Relaxed structures: BaMn2PAs

In BaMn2PAs, one As atom in 5 was replaced by Ge or Te. All runs used one cell of 25 atoms, in which the atoms and the lattice relaxed.

BaMn2PAs (I4mm), spin-polarized, relaxed in r2SCAN+rVV10 (doubtful):
{"group": "I4mm", "cell": {"a": 4.17, "c": 12.772}, "sites": [["As", "2a", 0, 0, 0.3559], ["Ba", "2a", 0, 0, 0.9962], ["Mn", "4b", 0, 0.5, 0.2401], ["P", "2a", 0, 0, 0.6404]]}

Ge substituting for As in BaMn2PAs (I4mm), 1 in 5, spin-polarized, relaxed in PBEsol:
{"group": "I4", "cell": {"a": 8.497, "c": 12.892}, "sites": [["As", "8c", 0.0996, 0.2993, 0.9516], ["Ba", "2a", 0, 0, 0.7994], ["Ba", "8c", 0.0999, 0.3006, 0.3001], ["Ge", "2a", 0, 0, 0.4514], ["Mn", "4b", 0, 0.5, 0.0605], ["Mn", "8c", 0.0993, 0.8008, 0.0609], ["Mn", "8c", 0.1008, 0.7985, 0.5612], ["P", "2a", 0, 0, 0.1554], ["P", "8c", 0.1007, 0.3007, 0.6537]]}

Ge substituting for As in BaMn2PAs (I4mm), 1 in 5, spin-polarized, relaxed in r2SCAN+rVV10 (doubtful):
{"group": "I4", "cell": {"a": 9.346, "c": 12.687}, "sites": [["As", "8c", 0.1012, 0.7003, 0.4567], ["Ba", "2a", 0, 0, 0.5994], ["Ba", "8c", 0.1008, 0.6975, 0.0956], ["Ge", "2a", 0, 0, 0.9497], ["Mn", "4b", 0, 0.5, 0.34], ["Mn", "8c", 0.0998, 0.1993, 0.3388], ["Mn", "8c", 0.1001, 0.1995, 0.8415], ["P", "2a", 0, 0, 0.2326], ["P", "8c", 0.0987, 0.7022, 0.7427]]}

Te substituting for As in BaMn2PAs (I4mm), 1 in 5, spin-polarized, relaxed in r2SCAN:
{"group": "I4", "cell": {"a": 9.416, "c": 13.202}, "sites": [["As", "8c", 0.101, 0.6995, 0.457], ["Ba", "2a", 0, 0, 0.5927], ["Ba", "8c", 0.1011, 0.6935, 0.1001], ["Mn", "4b", 0, 0.5, 0.3424], ["Mn", "8c", 0.0991, 0.2011, 0.342], ["Mn", "8c", 0.1046, 0.2087, 0.8318], ["P", "2a", 0, 0, 0.2416], ["P", "8c", 0.1009, 0.6967, 0.7396], ["Te", "2a", 0, 0, 0.9623]]}

Te substituting for As in BaMn2PAs (I4mm), 1 in 5, spin-polarized, relaxed in PBEsol (doubtful: it relaxed to a cell whose proportions differ from the given one's by over 8%):
{"group": "I4", "cell": {"a": 8.505, "c": 13.057}, "sites": [["As", "8c", 0.1002, 0.2995, 0.3526], ["Ba", "2a", 0, 0, 0.2007], ["Ba", "8c", 0.104, 0.3082, 0.6966], ["Mn", "4b", 0, 0.5, 0.4607], ["Mn", "8c", 0.0994, 0.8005, 0.4613], ["Mn", "8c", 0.1018, 0.7961, 0.9643], ["P", "2a", 0, 0, 0.5543], ["P", "8c", 0.1012, 0.3014, 0.0548], ["Te", "2a", 0, 0, 0.8424]]}

Te substituting for As in BaMn2PAs (I4mm), 1 in 5, spin-polarized, relaxed in r2SCAN+rVV10:
{"group": "I4", "cell": {"a": 9.358, "c": 13.034}, "sites": [["As", "8c", 0.1011, 0.6996, 0.0572], ["Ba", "2a", 0, 0, 0.1933], ["Ba", "8c", 0.1014, 0.6937, 0.6998], ["Mn", "4b", 0, 0.5, 0.4425], ["Mn", "8c", 0.099, 0.2013, 0.9418], ["Mn", "8c", 0.1045, 0.2083, 0.4319], ["P", "2a", 0, 0, 0.8421], ["P", "8c", 0.101, 0.6965, 0.339], ["Te", "2a", 0, 0, 0.5636]]}
